Relaxed structures: Mg13Co

One point defect at a time was put into Mg13Co: Mg vacancy (site 1 of 5); Mg vacancy (site 2 of 5). The perfect cell has 28 atoms. Its lattice was held, and the atoms relaxed.

Mg13Co (C2/m), relaxed in r2SCAN:
{"group": "C2/m", "cell": {"a": 12.335, "b": 8.711, "c": 5.614, "beta": 102.42}, "sites": [["Co", "2c", 0, 0, 0.5], ["Mg", "2a", 0, 0, 0], ["Mg", "4i", 0.1137, 0.5, 0.9177], ["Mg", "4i", 0.2168, 0, 0.3766], ["Mg", "8j", 0.0758, 0.2864, 0.3145], ["Mg", "8j", 0.1699, 0.1703, 0.8057]]}

Mg13Co (C2/m), relaxed in PBEsol:
{"group": "C2/m", "cell": {"a": 12.275, "b": 8.701, "c": 5.615, "beta": 102.38}, "sites": [["Co", "2c", 0, 0, 0.5], ["Mg", "2a", 0, 0, 0], ["Mg", "4i", 0.1136, 0.5, 0.9188], ["Mg", "4i", 0.2172, 0, 0.3774], ["Mg", "8j", 0.0758, 0.2858, 0.3145], ["Mg", "8j", 0.17, 0.1707, 0.8049]]}

Mg13Co (C2/m), relaxed in r2SCAN+rVV10:
{"group": "C2/m", "cell": {"a": 12.309, "b": 8.692, "c": 5.607, "beta": 102.35}, "sites": [["Co", "2c", 0, 0, 0.5], ["Mg", "2a", 0, 0, 0], ["Mg", "4i", 0.1137, 0.5, 0.9175], ["Mg", "4i", 0.2167, 0, 0.3763], ["Mg", "8j", 0.0759, 0.2868, 0.3148], ["Mg", "8j", 0.17, 0.1704, 0.8055]]}

A neutral Mg vacancy (site 1 of 5) in Mg13Co (C2/m), 28-atom cell, relaxed in r2SCAN:
{"group": "C2/m", "cell": {"a": 14.787, "b": 8.711, "c": 11.229, "beta": 125.45}, "sites": [["Co", "4i", 0.0047, 0, 0.7329], ["Mg", "2c", 0, 0, 0.5], ["Mg", "4i", 0.1046, 0.5, 0.1665], ["Mg", "4i", 0.1387, 0.5, 0.6669], ["Mg", "4i", 0.1772, 0, 0.0041], ["Mg", "4i", 0.2127, 0, 0.499], ["Mg", "8j", 0.066, 0.2879, 0.4086], ["Mg", "8j", 0.1051, 0.321, 0.9222], ["Mg", "8j", 0.1156, 0.1625, 0.2007], ["Mg", "8j", 0.1803, 0.168, 0.7585]]}

A neutral Mg vacancy (site 1 of 5) in Mg13Co (C2/m), 28-atom cell, relaxed in PBEsol:
{"group": "C2/m", "cell": {"a": 14.754, "b": 8.701, "c": 11.229, "beta": 125.64}, "sites": [["Co", "4i", 0.004, 0, 0.7317], ["Mg", "2c", 0, 0, 0.5], ["Mg", "4i", 0.1052, 0.5, 0.1671], ["Mg", "4i", 0.1381, 0.5, 0.666], ["Mg", "4i", 0.1758, 0, 0.0038], ["Mg", "4i", 0.2135, 0, 0.4988], ["Mg", "8j", 0.0668, 0.2869, 0.4092], ["Mg", "8j", 0.1053, 0.322, 0.9224], ["Mg", "8j", 0.1151, 0.1625, 0.2], ["Mg", "8j", 0.1798, 0.1684, 0.7589]]}

A neutral Mg vacancy (site 1 of 5) in Mg13Co (C2/m), 28-atom cell, relaxed in r2SCAN+rVV10:
{"group": "C2/m", "cell": {"a": 14.772, "b": 8.692, "c": 11.214, "beta": 125.51}, "sites": [["Co", "4i", 0.0048, 0, 0.7332], ["Mg", "2c", 0, 0, 0.5], ["Mg", "4i", 0.1045, 0.5, 0.1662], ["Mg", "4i", 0.1382, 0.5, 0.6667], ["Mg", "4i", 0.1775, 0, 0.0045], ["Mg", "4i", 0.2129, 0, 0.4994], ["Mg", "8j", 0.0664, 0.2879, 0.4088], ["Mg", "8j", 0.105, 0.3208, 0.9219], ["Mg", "8j", 0.1157, 0.1625, 0.2007], ["Mg", "8j", 0.1803, 0.1681, 0.7586]]}

A neutral Mg vacancy (site 2 of 5) in Mg13Co (C2/m), 28-atom cell, relaxed in r2SCAN:
27
Lattice="-4.9961 -4.3557 -5.4502 -4.9961 4.3557 -5.4502 7.3385 4.3557 -5.5316" pbc="T T T"
Mg -4.358 1.812 -12.653
Mg -1.441 2.912 -12.02
Mg -1.441 5.799 -12.02
Mg -3.81 4.356 -10.995
Mg -5.583 0 -10.28
Mg 0.997 4.356 -10.267
Mg 0.023 1.486 -9.873
Mg 0.023 7.226 -9.873
Mg -3.313 1.85 -9.259
Mg 3.085 2.108 -9.289
Mg 3.085 6.603 -9.289
Mg -1.618 4.356 -8.943
Co 1.616 0 -8.21
Mg 5.021 4.356 -7.684
Mg -1.092 0 -7.538
Mg -5.603 -1.792 -7.178
Mg -5.603 1.792 -7.178
Mg 0.638 2.543 -7.203
Mg -2.681 -2.854 -6.594
Mg -2.681 2.854 -6.594
Mg 2.682 4.356 -5.905
Mg -3.502 0 -5.763
Mg -1.119 -1.46 -4.449
Mg -1.119 1.46 -4.449
Mg 1.683 2.506 -3.809
Co 0.592 0 -2.797
Mg -0.057 0 -0.15

A neutral Mg vacancy (site 2 of 5) in Mg13Co (C2/m), 28-atom cell, relaxed in PBEsol:
27
Lattice="-4.9713 -4.3505 -5.4505 -4.9713 4.3505 -5.4505 7.3039 4.3505 -5.5338" pbc="T T T"
Mg -4.298 1.801 -12.649
Mg -1.43 2.898 -11.987
Mg -1.43 5.803 -11.987
Mg -3.791 4.351 -11
Mg -5.605 0 -10.241
Mg 1.067 4.351 -10.161
Mg -6.079 2.89 -9.91
Mg 0.05 1.491 -9.845
Mg 0.05 7.21 -9.845
Mg -3.31 1.868 -9.259
Mg 3.179 1.882 -9.314
Mg 3.179 6.819 -9.314
Mg -1.595 4.351 -8.947
Co -4.356 4.351 -8.305
Co 1.595 0 -8.177
Mg 4.869 4.351 -7.786
Mg -1.107 0 -7.536
Mg -5.624 -1.731 -7.202
Mg -5.624 1.731 -7.202
Mg 0.673 2.549 -7.199
Mg -2.682 -2.851 -6.61
Mg -2.682 2.851 -6.61
Mg 2.683 4.351 -5.827
Mg -3.488 0 -5.698
Mg -1.108 1.46 -4.459
Mg 1.661 2.483 -3.809
Mg -0.156 0 -0.321

A neutral Mg vacancy (site 2 of 5) in Mg13Co (C2/m), 28-atom cell, relaxed in r2SCAN+rVV10:
27
Lattice="-4.9882 -4.3458 -5.4469 -4.9882 4.3458 -5.4469 7.3203 4.3458 -5.5223" pbc="T T T"
Mg -4.352 1.804 -12.642
Mg -1.44 2.905 -12.005
Mg -1.44 5.787 -12.005
Mg -3.807 4.346 -10.986
Mg -5.588 0 -10.262
Mg 0.999 4.346 -10.243
Mg 0.018 1.484 -9.859
Mg 0.018 7.208 -9.859
Mg -3.312 1.844 -9.251
Mg 3.088 2.081 -9.278
Mg 3.088 6.61 -9.278
Mg -1.62 4.346 -8.937
Co 1.609 0 -8.199
Mg 4.999 4.346 -7.681
Mg -1.095 0 -7.528
Mg -5.6 -1.78 -7.178
Mg -5.6 1.78 -7.178
Mg 0.636 2.542 -7.195
Mg -2.679 -2.847 -6.591
Mg -2.679 2.847 -6.591
Mg 2.676 4.346 -5.894
Mg -3.498 0 -5.753
Mg -1.119 -1.457 -4.447
Mg -1.119 1.457 -4.447
Mg 1.677 2.502 -3.804
Co 0.589 0 -2.798
Mg -0.067 0 -0.164
